Relaxed structures: Cr2PI

In Cr2PI, every Cr atom was replaced by Co, Ni or Cu. Each began in the structure of Cr2PI, and the atoms and the lattice relaxed within its symmetry.

Ni2PI (Pmn21), held on the lattice of Cr2PI, relaxed in PBE (VASP):
{"group": "Pmn2_1", "cell": {"a": 3.774, "b": 6.686, "c": 6.316}, "sites": [["I", "2a", 0, 0.3926, 0.2556], ["Ni", "2a", 0, 0.0825, 0.0151], ["Ni", "2a", 0, 0.7349, 0.0663], ["P", "2a", 0, 0.0758, 0.663]]}
